Relaxed structures: HfSn3O8

Biaxial strain was applied to HfSn3O8 in the (001) plane. Positive strain is tensile. Indices refer to the conventional cell of the ordered crystal (C222). On the tetragonal axes of the simpler crystal in which Hf and Sn aren't told apart, (001) is of the type {110}. The atoms and the rest of the lattice relaxed, so that the only stress is the imposed one.

HfSn3O8 (C222), -0.75% biaxial strain in the (001) plane, relaxed in r2SCAN (VASP):
{"group": "C222", "cell": {"a": 5.594, "b": 10.31, "c": 5.686}, "sites": [["Hf", "2a", 0, 0, 0], ["O", "4g", 0, 0.2041, 0], ["O", "4h", 0, 0.2968, 0.5], ["O", "8l", 0.2493, 0.0475, 0.7501], ["Sn", "2c", 0, 0.5, 0.5], ["Sn", "4k", 0.25, 0.25, 0.7496]]}

HfSn3O8 (C222), -0.75% biaxial strain in the (001) plane, relaxed in PBEsol (VASP):
{"group": "C222", "cell": {"a": 5.597, "b": 10.359, "c": 5.689}, "sites": [["Hf", "2a", 0, 0, 0], ["O", "4g", 0, 0.2027, 0], ["O", "4h", 0, 0.2978, 0.5], ["O", "8l", 0.2488, 0.0481, 0.7507], ["Sn", "2c", 0, 0.5, 0.5], ["Sn", "4k", 0.25, 0.25, 0.7498]]}

HfSn3O8 (C222), -1.5% biaxial strain in the (001) plane, relaxed in r2SCAN (VASP):
{"group": "C222", "cell": {"a": 5.552, "b": 10.232, "c": 5.736}, "sites": [["Hf", "2a", 0, 0, 0], ["O", "4g", 0, 0.2051, 0], ["O", "4h", 0, 0.2959, 0.5], ["O", "8l", 0.2494, 0.0466, 0.7501], ["Sn", "2c", 0, 0.5, 0.5], ["Sn", "4k", 0.25, 0.25, 0.7496]]}

HfSn3O8 (C222), -1.5% biaxial strain in the (001) plane, relaxed in PBEsol (VASP):
{"group": "C222", "cell": {"a": 5.554, "b": 10.281, "c": 5.741}, "sites": [["Hf", "2a", 0, 0, 0], ["O", "4g", 0, 0.2037, 0], ["O", "4h", 0, 0.2969, 0.5], ["O", "8l", 0.2489, 0.0472, 0.7508], ["Sn", "2c", 0, 0.5, 0.5], ["Sn", "4k", 0.25, 0.25, 0.7498]]}

HfSn3O8 (C222), -2.25% biaxial strain in the (001) plane, relaxed in r2SCAN (VASP):
{"group": "C222", "cell": {"a": 5.51, "b": 10.154, "c": 5.786}, "sites": [["Hf", "2a", 0, 0, 0], ["O", "4g", 0, 0.2061, 0], ["O", "4h", 0, 0.2951, 0.5], ["O", "8l", 0.2495, 0.0457, 0.7502], ["Sn", "2c", 0, 0.5, 0.5], ["Sn", "4k", 0.25, 0.25, 0.7496]]}

HfSn3O8 (C222), -2.25% biaxial strain in the (001) plane, relaxed in PBEsol (VASP):
{"group": "C222", "cell": {"a": 5.512, "b": 10.203, "c": 5.791}, "sites": [["Hf", "2a", 0, 0, 0], ["O", "4g", 0, 0.2047, 0], ["O", "4h", 0, 0.2961, 0.5], ["O", "8l", 0.2491, 0.0463, 0.7508], ["Sn", "2c", 0, 0.5, 0.5], ["Sn", "4k", 0.25, 0.25, 0.7498]]}

HfSn3O8 (C222), -2.25% biaxial strain in the (001) plane, other dimensions held, relaxed in r2SCAN (VASP):
{"group": "C222", "cell": {"a": 5.51, "b": 10.154, "c": 5.636}, "sites": [["Hf", "2a", 0, 0, 0], ["O", "4g", 0, 0.206, 0], ["O", "4h", 0, 0.2949, 0.5], ["O", "8l", 0.2497, 0.0458, 0.7498], ["Sn", "2c", 0, 0.5, 0.5], ["Sn", "4k", 0.25, 0.25, 0.7494]]}

HfSn3O8 (C222), -2.25% biaxial strain in the (001) plane, other dimensions held, relaxed in PBEsol (VASP):
{"group": "C222", "cell": {"a": 5.512, "b": 10.203, "c": 5.639}, "sites": [["Hf", "2a", 0, 0, 0], ["O", "4g", 0, 0.2047, 0], ["O", "4h", 0, 0.2958, 0.5], ["O", "8l", 0.2493, 0.0465, 0.7503], ["Sn", "2c", 0, 0.5, 0.5], ["Sn", "4k", 0.25, 0.25, 0.7496]]}
